Ti2SiGeN4O2 (P1)

Ti2SiGeN4O2 was modelled from TiGeN2O (Cc; itself made from Ge2N2O by substitution) by replacing 50% of the Ge by Si in an ordered pattern.

PBEsol: plane-wave DFT (VASP), gave the structure
G0W0@PBE: many-body GW (VASP), at the PBEsol geometry
MACE-MPA-0+D3(BJ): machine-learned potential, relaxed for itself

Computing times, on virtual CPUs of a shared server
Method | k-points | One run
PBEsol (VASP) | 5×5×5 | 4.8 min on 1 CPU
HSE06 (VASP) | 3×3×3 | 5.1 min on 8 CPUs
G0W0@PBE (VASP) | 2×2×2 | 15 min on 16 CPUs
MACE-MPA-0+D3(BJ) | n/a | under 1 s on 1 CPU
One run is the wall time to compute the 10-atom cell from scratch, at fixed geometry with those k-points, plus any analysis of its bands, orbitals and charges, which differs between methods.

The G0W0@PBE gap is rough, as its k-mesh is coarse.

data_Ti2SiGeN4O2
_symmetry_space_group_name_H-M 'P1'
_symmetry_Int_Tables_number 1
_cell_length_a 5.156
_cell_length_b 5.655
_cell_length_c 5.675
_cell_angle_alpha 117.21
_cell_angle_beta 90.27
_cell_angle_gamma 90.11
loop_
_atom_site_label
_atom_site_fract_x
_atom_site_fract_y
_atom_site_fract_z
N1 0.7823 0.1213 0.6742
N2 0.2658 0.9138 0.3485
N3 0.3013 0.3354 0.9093
N4 0.7633 0.6411 0.1048
O1 0.6778 0.1982 0.1777
O2 0.1629 0.7853 0.7818
Ti1 0.1171 0.6637 0.0215
Ti2 0.6216 0.9817 0.3298
Si1 0.6278 0.324 0.9718
Ge1 0.1241 0.0356 0.6806

Property | Method and value
Band gap (eV) | PBEsol gives 2.48, G0W0@PBE gives 4.32
Formation energy (eV/atom) | PBEsol gives −1.523, MACE-MPA-0+D3(BJ) gives −1.485
Volume per atom (Å³) | PBEsol gives 14.71, MACE-MPA-0+D3(BJ) gives 14.69
Mean static permittivity | PBEsol gives 9.2

In PBEsol the gap is indirect; the valence edge is mainly N p and O p; the conduction edge is mainly Ti d. TASK in the program GPAW has no result, as it didn't converge within the allowed steps.

At 0 K, PBEsol finds no imaginary vibration at the zone centre.